Relaxed structures: Mg2Ni3Ga

A uniaxial stress strained Mg2Ni3Ga along [1-100]. Positive strain is tensile. Indices refer to the conventional cell of the ordered crystal (R-3m). On the cubic axes of the simpler crystal in which Ni and Ga aren't told apart, [1-100] is of the type <211>. The atoms and the rest of the lattice relaxed, so that the only stress is the imposed one.

Mg2Ni3Ga (R-3m), +1.5% uniaxial strain along [1-100], relaxed in PBEsol (VASP):
{"group": "C2/m", "cell": {"a": 8.106, "b": 4.94, "c": 4.755, "beta": 121.32}, "sites": [["Ga", "2d", 0, 0.5, 0.5], ["Mg", "4i", 0.1242, 0, 0.8769], ["Ni", "2b", 0, 0.5, 0], ["Ni", "4f", 0.25, 0.25, 0.5]]}

Mg2Ni3Ga (R-3m), +3% uniaxial strain along [1-100], relaxed in PBEsol (VASP):
{"group": "C2/m", "cell": {"a": 8.113, "b": 4.923, "c": 4.761, "beta": 120.42}, "sites": [["Ga", "2d", 0, 0.5, 0.5], ["Mg", "4i", 0.125, 0, 0.8773], ["Ni", "2b", 0, 0.5, 0], ["Ni", "4f", 0.25, 0.25, 0.5]]}

Mg2Ni3Ga (R-3m), +4.5% uniaxial strain along [1-100], relaxed in PBEsol (VASP):
{"group": "C2/m", "cell": {"a": 8.122, "b": 4.906, "c": 4.767, "beta": 119.52}, "sites": [["Ga", "2d", 0, 0.5, 0.5], ["Mg", "4i", 0.1258, 0, 0.8778], ["Ni", "2b", 0, 0.5, 0], ["Ni", "4f", 0.25, 0.25, 0.5]]}

Mg2Ni3Ga (R-3m), +4.5% uniaxial strain along [1-100], other dimensions held, relaxed in PBEsol (VASP):
{"group": "C2/m", "cell": {"a": 8.147, "b": 4.958, "c": 4.828, "beta": 120.17}, "sites": [["Ga", "2d", 0, 0.5, 0.5], ["Mg", "4i", 0.1249, 0, 0.876], ["Ni", "2b", 0, 0.5, 0], ["Ni", "4f", 0.25, 0.25, 0.5]]}
